Relaxed structures: NiAuIn4

In NiAuIn4, every In atom was replaced by Ag, Sn or Sb. Each began in the structure of NiAuIn4, and the atoms and the lattice relaxed within its symmetry.

NiAuIn4 (P4/mmm), relaxed in PBEsol (VASP):
{"group": "P4/mmm", "cell": {"a": 4.406, "c": 6.531}, "sites": [["Au", "1d", 0.5, 0.5, 0.5], ["In", "4i", 0, 0.5, 0.2302], ["Ni", "1a", 0, 0, 0]]}

NiAuIn4 (P4/mmm), relaxed in TM (VASP):
{"group": "P4/mmm", "cell": {"a": 4.398, "c": 6.524}, "sites": [["Au", "1d", 0.5, 0.5, 0.5], ["In", "4i", 0, 0.5, 0.2299], ["Ni", "1a", 0, 0, 0]]}

NiAuAg4 (P4/mmm), relaxed in r2SCAN (VASP):
{"group": "P4/mmm", "cell": {"a": 4.152, "c": 6.624}, "sites": [["Ag", "4i", 0, 0.5, 0.2242], ["Au", "1d", 0.5, 0.5, 0.5], ["Ni", "1a", 0, 0, 0]]}

NiAuAg4 (P4/mmm), relaxed in PBEsol (VASP):
{"group": "P4/mmm", "cell": {"a": 4.092, "c": 6.595}, "sites": [["Ag", "4i", 0, 0.5, 0.2249], ["Au", "1d", 0.5, 0.5, 0.5], ["Ni", "1a", 0, 0, 0]]}

NiAuSb4 (P4/mmm), unstable to distortion according to a learned potential, relaxed in PBEsol (VASP):
{"group": "P4/mmm", "cell": {"a": 4.588, "c": 6.694}, "sites": [["Au", "1d", 0.5, 0.5, 0.5], ["Ni", "1a", 0, 0, 0], ["Sb", "4i", 0, 0.5, 0.2317]]}

NiAuSb4 (P4/mmm), unstable to distortion according to a learned potential, relaxed in TM (VASP):
{"group": "P4/mmm", "cell": {"a": 4.561, "c": 6.698}, "sites": [["Au", "1d", 0.5, 0.5, 0.5], ["Ni", "1a", 0, 0, 0], ["Sb", "4i", 0, 0.5, 0.2304]]}

NiAuSn4 (P4/mmm), held on the lattice of NiAuIn4, relaxed in r2SCAN (VASP):
{"group": "P4/mmm", "cell": {"a": 4.435, "c": 6.571}, "sites": [["Au", "1d", 0.5, 0.5, 0.5], ["Ni", "1a", 0, 0, 0], ["Sn", "4i", 0, 0.5, 0.2317]]}

NiAuSn4 (P4/mmm), held on the lattice of NiAuIn4, relaxed in PBEsol (VASP):
{"group": "P4/mmm", "cell": {"a": 4.406, "c": 6.531}, "sites": [["Au", "1d", 0.5, 0.5, 0.5], ["Ni", "1a", 0, 0, 0], ["Sn", "4i", 0, 0.5, 0.2318]]}
